Relaxed structures: TiVRuC

In TiVRuC, one C atom in 8 (next to 6 Ti) was replaced by B, Cl or Se. All runs used one cell of 32 atoms, in which the atoms and the lattice relaxed.

B substituting for C (next to 6 Ti) in TiVRuC (P-3m1), 1 in 8, relaxed in PBEsol:
{"group": "P-3m1", "cell": {"a": 5.79, "c": 12.953}, "sites": [["B", "1a", 0, 0, 0], ["C", "1b", 0, 0, 0.5], ["C", "3e", 0, 0.5, 0], ["C", "3f", 0, 0.5, 0.5], ["Ru", "2d", "1/3", "2/3", 0.2584], ["Ru", "6i", 0.1689, 0.3378, 0.7411], ["Ti", "2d", "1/3", "2/3", 0.9064], ["Ti", "6i", 0.1692, 0.3385, 0.0985], ["V", "2d", "1/3", "2/3", 0.5871], ["V", "6i", 0.1665, 0.3331, 0.4127]]}

Cl substituting for C (next to 6 Ti) in TiVRuC (P-3m1), 1 in 8, relaxed in PBEsol:
{"group": "P-3m1", "cell": {"a": 5.826, "c": 13.014}, "sites": [["C", "1b", 0, 0, 0.5], ["C", "3e", 0, 0.5, 0], ["C", "3f", 0, 0.5, 0.5], ["Cl", "1a", 0, 0, 0], ["Ru", "2d", "1/3", "2/3", 0.2589], ["Ru", "6i", 0.1702, 0.3404, 0.7409], ["Ti", "2d", "1/3", "2/3", 0.9063], ["Ti", "6i", 0.1766, 0.3531, 0.1041], ["V", "2d", "1/3", "2/3", 0.5854], ["V", "6i", 0.166, 0.332, 0.4139]]}

Se substituting for C (next to 6 Ti) in TiVRuC (P-3m1), 1 in 8, relaxed in PBEsol:
{"group": "P-3m1", "cell": {"a": 5.858, "c": 13.041}, "sites": [["C", "1b", 0, 0, 0.5], ["C", "3e", 0, 0.5, 0], ["C", "3f", 0, 0.5, 0.5], ["Ru", "2d", "1/3", "2/3", 0.2612], ["Ru", "6i", 0.1715, 0.3431, 0.7396], ["Se", "1a", 0, 0, 0], ["Ti", "2d", "1/3", "2/3", 0.9084], ["Ti", "6i", 0.1788, 0.3576, 0.1079], ["V", "2d", "1/3", "2/3", 0.5847], ["V", "6i", 0.1658, 0.3317, 0.4142]]}
